Relaxed structures: TaNb2WO8

The amount of Sb in TaNb2WO8 was varied, by putting it in place of one Nb atom (site 2 of 2) in cells of 48 and 24 atoms. In each cell the atoms and the lattice relaxed.

Sb substituting for Nb (site 2 of 2) in TaNb2WO8 (Cmm2), 12.5% Sb, relaxed in PBEsol:
{"group": "Fmm2", "cell": {"a": 13.651, "b": 13.855, "c": 11.86}, "sites": [["Nb", "4a", 0, 0, 0.7351], ["Nb", "8b", 0.25, 0.25, 0.243], ["Nb", "8c", 0, 0.2476, 0.3789], ["Nb", "8d", 0.2447, 0, 0.8877], ["O", "8c", 0, 0.1027, 0.3947], ["O", "8c", 0, 0.1041, 0.0959], ["O", "8c", 0, 0.1044, 0.8719], ["O", "8c", 0, 0.1137, 0.623], ["O", "8d", 0.1422, 0, 0.0174], ["O", "8d", 0.1423, 0, 0.4953], ["O", "8d", 0.1458, 0, 0.7578], ["O", "8d", 0.1616, 0, 0.2568], ["O", "16e", 0.1003, 0.2399, 0.2442], ["O", "16e", 0.1101, 0.2489, 0.9915], ["O", "16e", 0.2433, 0.1408, 0.6198], ["O", "16e", 0.2467, 0.1496, 0.8782], ["Sb", "4a", 0, 0, 0.2609], ["Ta", "8c", 0, 0.2425, 0.1161], ["Ta", "8d", 0.2444, 0, 0.6291], ["W", "4a", 0, 0, 0.5204], ["W", "4a", 0, 0, 0.9852], ["W", "8b", 0.25, 0.25, 0.0142]]}

Sb substituting for Nb (site 2 of 2) in TaNb2WO8 (Cmm2), 25% Sb, relaxed in PBEsol:
24
Lattice="0 6.893 0 -6.9322 0 0 3.4661 -3.4465 5.9726" pbc="T T T"
O 0 1.952 0.09
W -3.466 3.446 0.121
O 0 4.941 0.09
O -5.422 0 1.253
O -1.51 0 1.253
Ta 0 3.446 1.435
Ta -3.466 0 1.522
O -4.897 3.446 1.483
O -2.035 3.446 1.483
O -3.466 -1.439 2.92
Sb 0 0 2.925
O -3.466 1.439 2.92
O 0 2.19 2.966
O 0 4.703 2.966
Nb -3.466 3.446 3.156
Nb -3.466 0 4.453
O -1.958 3.446 4.497
O 1.958 3.446 4.497
Nb 0 3.446 4.583
O -1.495 0 4.763
O 1.495 0 4.763
W -3.466 3.446 5.756
O 0 -1.946 5.888
O 0 1.946 5.888
